Relaxed structures: Mo3Co3SnGeSi2

In Mo3Co3SnGeSi2, every Mo atom was replaced by V, Nb or W. Each began in the structure of Mo3Co3SnGeSi2, and the atoms and the lattice relaxed within its symmetry.

Mo3Co3SnGeSi2 (Pm), relaxed in PBEsol:
{"group": "Pm", "cell": {"a": 5.892, "b": 3.514, "c": 6.935, "beta": 91.37}, "sites": [["Co", "1a", 0.4515, 0, 0.9996], ["Co", "1a", 0.7299, 0, 0.7134], ["Co", "1b", 0.5588, 0.5, 0.5017], ["Ge", "1b", 0.9414, 0.5, 0.521], ["Mo", "1a", 0.2741, 0, 0.6059], ["Mo", "1b", 0.2229, 0.5, 0.2487], ["Mo", "1b", 0.7519, 0.5, 0.1463], ["Si", "1a", 0.5378, 0, 0.3158], ["Si", "1b", 0.4939, 0.5, 0.82], ["Sn", "1a", 0.0378, 0, 0.9609]]}

V3Co3SnGeSi2 (Pm), held on the lattice of Mo3Co3SnGeSi2, spin-polarized, relaxed in PBEsol (doubtful):
{"group": "Pm", "cell": {"a": 5.893, "b": 3.513, "c": 6.935, "beta": 91.37}, "sites": [["Co", "1a", 0.4695, 0, 0.0019], ["Co", "1a", 0.738, 0, 0.7086], ["Co", "1b", 0.5591, 0.5, 0.4957], ["Ge", "1b", 0.9459, 0.5, 0.5189], ["Si", "1a", 0.5119, 0, 0.3168], ["Si", "1b", 0.4984, 0.5, 0.8141], ["Sn", "1a", 0.0404, 0, 0.9688], ["V", "1a", 0.2807, 0, 0.6099], ["V", "1b", 0.2153, 0.5, 0.2478], ["V", "1b", 0.7408, 0.5, 0.1509]]}
